Relaxed structures: Sc2InAl2N5

In Sc2InAl2N5, one Al atom in 8 was replaced by Zn, Ga or Cd. All runs used one cell of 40 atoms, in which the atoms and the lattice relaxed.

Zn substituting for Al in Sc2InAl2N5 (R-3m), 1 in 8, spin-polarized, relaxed in PBE (VASP):
{"group": "R3m", "cell": {"a": 6.232, "c": 38.147}, "sites": [["Al", "3a", 0, 0, 0.9008], ["Al", "9b", 0.0008, 0.5004, 0.901], ["Al", "9b", 0.1675, 0.3349, 0.4322], ["In", "3a", 0, 0, 0.5015], ["In", "9b", 0.167, 0.3341, 0.833], ["N", "3a", 0, 0, 0.0002], ["N", "3a", 0, 0, 0.205], ["N", "3a", 0, 0, 0.4025], ["N", "3a", 0, 0, 0.5973], ["N", "3a", 0, 0, 0.7952], ["N", "9b", 0.0012, 0.5006, 0.9996], ["N", "9b", 0.0131, 0.5066, 0.4019], ["N", "9b", 0.1668, 0.3335, 0.9306], ["N", "9b", 0.1674, 0.3348, 0.5388], ["N", "9b", 0.1741, 0.3482, 0.1293], ["Sc", "3a", 0, 0, 0.2989], ["Sc", "3a", 0, 0, 0.7003], ["Sc", "9b", 0.0009, 0.5005, 0.7018], ["Sc", "9b", 0.1668, 0.3337, 0.6319], ["Zn", "3a", 0, 0, 0.0976]]}

Ga substituting for Al in Sc2InAl2N5 (R-3m), 1 in 8, relaxed in PBE (VASP):
{"group": "R3m", "cell": {"a": 6.224, "c": 38.138}, "sites": [["Al", "3a", 0, 0, 0.5991], ["Al", "9b", 0.0001, 0.5, 0.4008], ["Al", "9b", 0.1668, 0.3337, 0.9324], ["Ga", "3a", 0, 0, 0.4013], ["In", "3a", 0, 0, 0.9993], ["In", "9b", 0.1667, 0.3334, 0.3333], ["N", "3a", 0, 0, 0.0974], ["N", "3a", 0, 0, 0.2949], ["N", "3a", 0, 0, 0.4999], ["N", "3a", 0, 0, 0.705], ["N", "3a", 0, 0, 0.9027], ["N", "9b", 0.0001, 0.5, 0.9027], ["N", "9b", 0.0007, 0.5003, 0.2947], ["N", "9b", 0.0064, 0.5032, 0.7046], ["N", "9b", 0.167, 0.334, 0.8335], ["N", "9b", 0.17, 0.34, 0.4311], ["Sc", "3a", 0, 0, 0.2014], ["Sc", "3a", 0, 0, 0.7991], ["Sc", "9b", 0.0001, 0.5, 0.2015], ["Sc", "9b", 0.0003, 0.5002, 0.7987]]}

Cd substituting for Al in Sc2InAl2N5 (R-3m), 1 in 8, spin-polarized, relaxed in PBE (VASP):
{"group": "R3m", "cell": {"a": 6.266, "c": 38.316}, "sites": [["Al", "3a", 0, 0, 0.0989], ["Al", "9b", 0.0026, 0.5013, 0.9014], ["Al", "9b", 0.1674, 0.3348, 0.432], ["Cd", "3a", 0, 0, 0.9015], ["In", "3a", 0, 0, 0.4974], ["In", "9b", 0.1673, 0.3345, 0.833], ["N", "3a", 0, 0, 0.2048], ["N", "3a", 0, 0, 0.4026], ["N", "3a", 0, 0, 0.5978], ["N", "3a", 0, 0, 0.7949], ["N", "3a", 0, 0, 0.9999], ["N", "9b", 0.0003, 0.5001, 0.4027], ["N", "9b", 0.0024, 0.5012, 0.7942], ["N", "9b", 0.0249, 0.5125, 0.2028], ["N", "9b", 0.1679, 0.3358, 0.3342], ["N", "9b", 0.1779, 0.3558, 0.9325], ["Sc", "3a", 0, 0, 0.3007], ["Sc", "3a", 0, 0, 0.7013], ["Sc", "9b", 0.0004, 0.5002, 0.2989], ["Sc", "9b", 0.0004, 0.5002, 0.7016]]}
